Relaxed structures: Zr6CoAl2

A uniaxial stress strained Zr6CoAl2 along [11-20]. Positive strain is tensile. Indices refer to the conventional cell of the ordered crystal (P-62m). The atoms and the rest of the lattice relaxed, so that the only stress is the imposed one.

Zr6CoAl2 (P-62m), relaxed in PBEsol (Quantum ESPRESSO):
{"group": "P-62m", "cell": {"a": 7.852, "c": 3.285}, "sites": [["Al", "2d", "1/3", "2/3", 0.5], ["Co", "1a", 0, 0, 0], ["Zr", "3f", 0, 0.5989, 0], ["Zr", "3g", 0, 0.2498, 0.5]]}

Zr6CoAl2 (P-62m), +1.5% uniaxial strain along [11-20], relaxed in PBEsol (Quantum ESPRESSO):
{"group": "Amm2", "cell": {"a": 3.273, "b": 13.536, "c": 7.969}, "sites": [["Al", "4e", 0.5, 0.1672, 0.5006], ["Co", "2a", 0, 0, 0.9986], ["Zr", "2a", 0, 0, 0.4005], ["Zr", "2b", 0.5, 0, 0.7503], ["Zr", "4d", 0, 0.2004, 0.7992], ["Zr", "4e", 0.5, 0.1246, 0.1255]]}

Zr6CoAl2 (P-62m), +3% uniaxial strain along [11-20], relaxed in PBEsol (Quantum ESPRESSO):
{"group": "Amm2", "cell": {"a": 3.261, "b": 13.474, "c": 8.087}, "sites": [["Al", "4e", 0.5, 0.1676, 0.5015], ["Co", "2a", 0, 0, 0.9971], ["Zr", "2a", 0, 0, 0.3994], ["Zr", "2b", 0.5, 0, 0.7505], ["Zr", "4d", 0, 0.2004, 0.7992], ["Zr", "4e", 0.5, 0.1244, 0.1259]]}

Zr6CoAl2 (P-62m), +4.5% uniaxial strain along [11-20], relaxed in PBEsol (Quantum ESPRESSO):
{"group": "Amm2", "cell": {"a": 3.25, "b": 13.417, "c": 8.205}, "sites": [["Al", "4e", 0.5, 0.1679, 0.5027], ["Co", "2a", 0, 0, 0.9955], ["Zr", "2a", 0, 0, 0.3977], ["Zr", "2b", 0.5, 0, 0.7507], ["Zr", "4d", 0, 0.2005, 0.7993], ["Zr", "4e", 0.5, 0.1242, 0.126]]}

Zr6CoAl2 (P-62m), +4.5% uniaxial strain along [11-20], other dimensions held, relaxed in PBEsol (Quantum ESPRESSO):
{"group": "Amm2", "cell": {"a": 3.284, "b": 13.599, "c": 8.205}, "sites": [["Al", "4e", 0.5, 0.1678, 0.502], ["Co", "2a", 0, 0, 0.9965], ["Zr", "2a", 0, 0, 0.3987], ["Zr", "2b", 0.5, 0, 0.752], ["Zr", "4d", 0, 0.2004, 0.7993], ["Zr", "4e", 0.5, 0.1237, 0.1251]]}
